Crystal record: HfZrNi2Si4 (P4mm)

HfZrNi2Si4 was modelled from HfZrNi2Ge4 (P4mm) by replacing Ge by Si.

r2SCAN: meta-GGA DFT (our DFT code), gave the structure
HSE06: hybrid DFT (our DFT code), relaxed for itself
PBEsol: plane-wave DFT (our DFT code), relaxed for itself
MACE-MPA-0: machine-learned potential, relaxed for itself

Computing times, on virtual CPUs of a shared Intel Xeon server
Method | k-points | One run
r2SCAN (our DFT code) | 10×10×5 | 3 min on 2 CPUs
r2SCAN (VASP) | 10×10×5 | not given
PBEsol (our DFT code) | 10×10×5 | 1.7 min on 2 CPUs
MS1 (VASP) | 10×10×5 | not given
r2SCAN+rVV10 (our DFT code) | 10×10×5 | 95 s on 2 CPUs
HSE12 (our DFT code) | 10×10×5 | 3.1 min on 8 CPUs
HSE06 (our DFT code) | 10×10×5 | 2.9 min on 8 CPUs
MACE-MPA-0 | n/a | under 1 s on 1 CPU
PBEsol+DMFT (w2dynamics) | 10×10×4 | not given
One run is the wall time to compute the 8-atom cell from scratch, at fixed geometry with those k-points, plus any analysis of its bands, orbitals and charges, which differs between methods. DMFT's k-points and times are for primitive cells, which can have fewer atoms, and one run covers its bands and all the iterations of its loop.

The properties listed below are for a state with no moment on Ni. HSE06 tends to make a metal's bands too wide and its moments too large, so a GGA is often nearer to measurement. The density of states is a broadened average over interpolated bands, and can be 20% or more from the value at the Fermi level itself. The k-mesh alone can make changes of about 3% in the density of states, so its trend here is hardly resolved.

The crystal is tetragonal (P4mm). Its primitive cell in JSON:
{"lattice_angstrom": [[3.6764, 0.0, 0.0], [0.0, 3.6764, 0.0], [0.0, 0.0, 8.8649]], "species": ["Ni", "Ni", "Si", "Si", "Si", "Si", "Zr", "Hf"], "fractional": [[0.5, 0.0, 0.7497], [0.0, 0.5, 0.7497], [0.0, 0.0, 0.5968], [0.5, 0.5, 0.9026], [0.5, 0.0, 0.2436], [0.0, 0.5, 0.2436], [0.5, 0.5, 0.4845], [0.0, 0.0, 0.0066]]}

Method | Formation energy (eV/atom) | Volume per atom (Å³) | Bulk modulus (GPa) | Density of states within 0.4 eV of E_F (states/eV per atom)
r2SCAN | −0.649 | 14.98 | n/a | 0.59
HSE06 | −0.662 | 14.93 | n/a | 0.45
PBEsol | −0.731 | 14.67 | n/a | 0.61
MACE-MPA-0 | −0.677 | 15.06 | 135 | n/a

It has no band gap in r2SCAN. It has none in HSE12 or HSE06 either. Dynamical mean-field theory (PBEsol+DMFT in w2dynamics; U = 8.5 eV and J = 0.93 eV on Ni d) describes the paramagnet at 600 K. Such results depend on U and J. The paramagnet is a Fermi liquid. It has a mass enhancement of 1.1 and no large unscreened d moment.

At 0 K, MACE-MPA-0 finds no imaginary vibration in a supercell of 32 atoms.